Relaxed structures: NaBr

In NaBr, one Br atom in 16 was replaced by S, Cl or Te. All runs used one cell of 32 atoms, in which the atoms and the lattice relaxed.

S substituting for Br in NaBr (Fm-3m), 1 in 16, spin-polarized, relaxed in PBE (Quantum ESPRESSO):
{"group": "Im-3m", "cell": {"a": 12.04}, "sites": [["Br", "6b", 0, 0, 0.5], ["Br", "24h", 0, 0.2497, 0.2497], ["Na", "8c", 0.25, 0.25, 0.25], ["Na", "12d", 0, 0.25, 0.5], ["Na", "12e", 0, 0, 0.2459], ["S", "2a", 0, 0, 0]]}

Cl substituting for Br in NaBr (Fm-3m), 1 in 16, relaxed in PBE (Quantum ESPRESSO):
{"group": "Im-3m", "cell": {"a": 12.023}, "sites": [["Br", "6b", 0, 0, 0.5], ["Br", "24h", 0, 0.2491, 0.2491], ["Cl", "2a", 0, 0, 0], ["Na", "8c", 0.25, 0.25, 0.25], ["Na", "12d", 0, 0.25, 0.5], ["Na", "12e", 0, 0, 0.2433]]}
